Relaxed structures: Ni9InSn2

One point defect at a time was put into Ni9InSn2: Ni vacancy (site 3 of 4); In vacancy; Sn vacancy. The perfect cell has 48 atoms. Its lattice was held, and the atoms relaxed.

Ni9InSn2 (P4/mmm), spin-polarized, relaxed in r2SCAN:
{"group": "P4/mmm", "cell": {"a": 3.693, "c": 11.071}, "sites": [["In", "1c", 0.5, 0.5, 0], ["Ni", "1a", 0, 0, 0], ["Ni", "2e", 0, 0.5, 0.5], ["Ni", "2g", 0, 0, 0.3346], ["Ni", "4i", 0, 0.5, 0.1677], ["Sn", "2h", 0.5, 0.5, 0.3331]]}

A neutral Ni vacancy (site 3 of 4) in Ni9InSn2 (P4/mmm), 48-atom cell, spin-polarized, relaxed in r2SCAN:
{"group": "I4mm", "cell": {"a": 7.385, "c": 22.142}, "sites": [["In", "8c", 0.2491, 0.2491, 0.5], ["Ni", "2a", 0, 0, 0.0004], ["Ni", "2a", 0, 0, 0.3321], ["Ni", "2a", 0, 0, 0.5008], ["Ni", "2a", 0, 0, 0.6672], ["Ni", "2a", 0, 0, 0.8322], ["Ni", "4b", 0, 0.5, 0.1673], ["Ni", "4b", 0, 0.5, 0.3336], ["Ni", "4b", 0, 0.5, 0.4992], ["Ni", "8d", 0, 0.2491, 0.4162], ["Ni", "8d", 0, 0.2492, 0.7491], ["Ni", "8d", 0, 0.2493, 0.5849], ["Ni", "8d", 0, 0.2496, 0.9162], ["Ni", "8d", 0, 0.2521, 0.0828], ["Ni", "8d", 0, 0.2526, 0.2509], ["Sn", "8c", 0.2423, 0.2423, 0.1666], ["Sn", "8c", 0.2495, 0.2495, 0.8334]]}

A neutral Ni vacancy (site 3 of 4) in Ni9InSn2 (P4/mmm), 48-atom cell, spin-polarized, relaxed in PBEsol:
{"group": "I4mm", "cell": {"a": 7.359, "c": 22.068}, "sites": [["In", "8c", 0.249, 0.249, 0.5], ["Ni", "2a", 0, 0, 0.0006], ["Ni", "2a", 0, 0, 0.332], ["Ni", "2a", 0, 0, 0.5007], ["Ni", "2a", 0, 0, 0.6673], ["Ni", "2a", 0, 0, 0.8322], ["Ni", "4b", 0, 0.5, 0.1674], ["Ni", "4b", 0, 0.5, 0.3333], ["Ni", "4b", 0, 0.5, 0.4993], ["Ni", "8d", 0, 0.249, 0.5851], ["Ni", "8d", 0, 0.249, 0.749], ["Ni", "8d", 0, 0.2493, 0.416], ["Ni", "8d", 0, 0.2497, 0.9161], ["Ni", "8d", 0, 0.2522, 0.0828], ["Ni", "8d", 0, 0.2523, 0.251], ["Sn", "8c", 0.2419, 0.2419, 0.1664], ["Sn", "8c", 0.2493, 0.2493, 0.8336]]}

A neutral In vacancy in Ni9InSn2 (P4/mmm), 48-atom cell, spin-polarized, relaxed in r2SCAN:
{"group": "I4/mmm", "cell": {"a": 7.385, "c": 22.142}, "sites": [["In", "2a", 0, 0, 0], ["In", "4c", 0, 0.5, 0], ["Ni", "8h", 0.24, 0.24, 0.5], ["Ni", "16m", 0.2493, 0.2493, 0.3333], ["Ni", "16n", 0, 0.2388, 0.4203], ["Ni", "16n", 0, 0.2503, 0.083], ["Ni", "16n", 0, 0.2521, 0.2501], ["Sn", "4e", 0, 0, 0.1664], ["Sn", "4e", 0, 0, 0.3335], ["Sn", "8g", 0, 0.5, 0.164]]}

A neutral In vacancy in Ni9InSn2 (P4/mmm), 48-atom cell, spin-polarized, relaxed in PBEsol:
{"group": "I4/mmm", "cell": {"a": 7.359, "c": 22.068}, "sites": [["In", "2a", 0, 0, 0], ["In", "4c", 0, 0.5, 0], ["Ni", "8h", 0.2407, 0.2407, 0.5], ["Ni", "16m", 0.2494, 0.2494, 0.3335], ["Ni", "16n", 0, 0.2402, 0.42], ["Ni", "16n", 0, 0.2504, 0.083], ["Ni", "16n", 0, 0.2518, 0.2501], ["Sn", "4e", 0, 0, 0.1663], ["Sn", "4e", 0, 0, 0.3339], ["Sn", "8g", 0, 0.5, 0.1642]]}

A neutral Sn vacancy in Ni9InSn2 (P4/mmm), 48-atom cell, spin-polarized, relaxed in r2SCAN:
{"group": "I4mm", "cell": {"a": 7.385, "c": 22.142}, "sites": [["In", "2a", 0, 0, 0.2499], ["In", "2a", 0, 0, 0.7499], ["In", "4b", 0, 0.5, 0.2523], ["Ni", "8c", 0.2417, 0.2417, 0.4172], ["Ni", "8c", 0.2493, 0.2493, 0.582], ["Ni", "8c", 0.2494, 0.2494, 0.2506], ["Ni", "8d", 0, 0.2388, 0.3377], ["Ni", "8d", 0, 0.2401, 0.4963], ["Ni", "8d", 0, 0.2495, 0.8349], ["Ni", "8d", 0, 0.2502, 0.9992], ["Ni", "8d", 0, 0.252, 0.6659], ["Ni", "8d", 0, 0.2524, 0.1662], ["Sn", "2a", 0, 0, 0.0837], ["Sn", "2a", 0, 0, 0.5832], ["Sn", "2a", 0, 0, 0.9168], ["Sn", "4b", 0, 0.5, 0.0813], ["Sn", "4b", 0, 0.5, 0.4164]]}

A neutral Sn vacancy in Ni9InSn2 (P4/mmm), 48-atom cell, spin-polarized, relaxed in PBEsol:
{"group": "I4mm", "cell": {"a": 7.359, "c": 22.068}, "sites": [["In", "2a", 0, 0, 0.2504], ["In", "2a", 0, 0, 0.75], ["In", "4b", 0, 0.5, 0.2521], ["Ni", "8c", 0.2428, 0.2428, 0.4172], ["Ni", "8c", 0.2494, 0.2494, 0.2507], ["Ni", "8c", 0.2495, 0.2495, 0.582], ["Ni", "8d", 0, 0.2401, 0.3376], ["Ni", "8d", 0, 0.2419, 0.4967], ["Ni", "8d", 0, 0.2498, 0.8349], ["Ni", "8d", 0, 0.2501, 0.9991], ["Ni", "8d", 0, 0.2516, 0.6658], ["Ni", "8d", 0, 0.2517, 0.1661], ["Sn", "2a", 0, 0, 0.0836], ["Sn", "2a", 0, 0, 0.5827], ["Sn", "2a", 0, 0, 0.9166], ["Sn", "4b", 0, 0.5, 0.0815], ["Sn", "4b", 0, 0.5, 0.4163]]}
